IrCu2Al6 (P2/m)

IrCu2Al6 was derived from RhCu2Al6 (P2/m; itself made from Al2Cu by substitution) by replacing Rh by Ir.

We optimised the atoms and lattice with plane-wave r2SCAN in VASP, keeping the symmetry. For comparison we relaxed it with PBEsol (VASP) and the machine-learned potential PET-OMAD-S.

Computing times, on virtual CPUs of a shared Intel Xeon server
Method | k-points | One run
r2SCAN (VASP) | 6×8×5 | not given
r2SCAN (GPAW) | 6×8×5 | 2.6 min on 8 CPUs
PBEsol (VASP) | 6×8×5 | not given
MS2 (VASP) | 6×8×5 | not given
PET-OMAD-S | n/a | under 1 s on 1 CPU
One run is the wall time to compute the 9-atom cell from scratch, at fixed geometry with those k-points, plus any analysis of its bands, orbitals and charges, which differs between methods.

A machine-learned potential finds that this structure, once disturbed, distorts and gains at least 51 meV per atom. The density of states is a broadened average over interpolated bands, and can be 20% or more from the value at the Fermi level itself.

{"space_group": "P2/m (No. 10)", "abc_angstrom": [5.067, 4.23, 6.889], "angles": [90, 94.95, 90], "sites": [["Al", "2m", 0.162, 0, 0.6663], ["Al", "2n", 0.2309, 0.5, 0.1261], ["Al", "1h", 0.5, 0.5, 0.5], ["Al", "1d", 0.5, 0, 0], ["Cu", "2m", 0.3328, 0, 0.3406], ["Ir", "1a", 0, 0, 0]]}

Property | r2SCAN | PBEsol | PET-OMAD-S
Formation energy (eV/atom) | −0.295 | −0.245 | −0.249
Volume per atom (Å³) | 16.34 | 16.30 | 16.22
Bulk modulus (GPa) | n/a | n/a | 111
Density of states at E_F (states/eV per atom) | 0.31 | 0.33 | n/a

It has no band gap in r2SCAN, and the states at the Fermi level are mainly Al p, Ir d and Cu d.

At 0 K, PET-OMAD-S finds it unstable, with imaginary vibration in a supercell of 72 atoms (down to 221i cm⁻¹).